Computed properties of FeRh4In5 (P4/mmm)

This crystal was modelled from FeCo4Al5 (P4/mmm) by replacing Al by In, then replacing Co by Rh.

PBEsol: plane-wave DFT (VASP), gave the structure
MACE-MPA-0: machine-learned potential, relaxed for itself
TM: meta-GGA DFT (VASP), at the PBEsol geometry
r2SCAN: meta-GGA DFT (VASP), relaxed for itself

Computing times, on virtual CPUs of a shared Intel Xeon server
Method | k-points | One run
PBEsol (VASP) | 11×11×2 | not given
TM (VASP) | 11×11×2 | not given
r2SCAN (VASP) | 11×11×2 | not given
MACE-MPA-0 | n/a | under 1 s on 1 CPU
PBEsol+DMFT (w2dynamics) | 12×12×2 | 15 min on 8 CPUs
One run is the wall time to compute the 10-atom cell from scratch, at fixed geometry with those k-points, plus any analysis of its bands, orbitals and charges, which differs between methods. DMFT's k-points and times are for primitive cells, which can have fewer atoms, and one run covers its bands and all the iterations of its loop.

TM is Tao and Mo's meta-GGA, which comes from an expansion of the density matrix. The density of states is a broadened average over interpolated bands, and can be 20% or more from the value at the Fermi level itself. The spins were started parallel, and another order may lie lower.

The crystal is tetragonal (P4/mmm). Its primitive cell in POSCAR format:
FeRh4In5
1.0
2.2255 0 2.2255
2.2255 0 -2.2255
0 16.2518 0
In Fe Rh
5 1 4
Direct
0.5 0.5 0.5
0.5 0.5 0.0976
0.5 0.5 0.9024
0.5 0.5 0.2989
0.5 0.5 0.7011
0 0 0
0 0 0.1995
0 0 0.8005
0 0 0.4
0 0 0.6

Property | PBEsol | MACE-MPA-0 | TM | r2SCAN
Formation energy (eV/atom) | −0.281 | −0.287 | n/a | −0.346
Spin moment per atom (μB) | 0.21 | n/a | 0.21 | 0.24
Volume per atom (Å³) | 16.10 | 16.88 | n/a | 16.52
Bulk modulus (GPa) | n/a | 131 | n/a | n/a
Density of states at E_F (states/eV per atom) | 0.65 | n/a | 0.41 | 0.41

It has no band gap in PBEsol, and the states at the Fermi level are mainly Fe d and Rh d. Dynamical mean-field theory (PBEsol+DMFT in w2dynamics; U = 6.6 eV and J = 0.82 eV on Fe d; U = 4.5 eV and J = 0.67 eV on Rh d) describes the paramagnet at 600 K. Such results depend on U and J. The paramagnet is a bad metal, in which d electrons of Fe scatter too strongly to form quasiparticles, so it has no mass enhancement. It has unscreened d moments of up to 1.8 μB.

At 0 K, MACE-MPA-0 finds no imaginary vibration in a supercell of 40 atoms.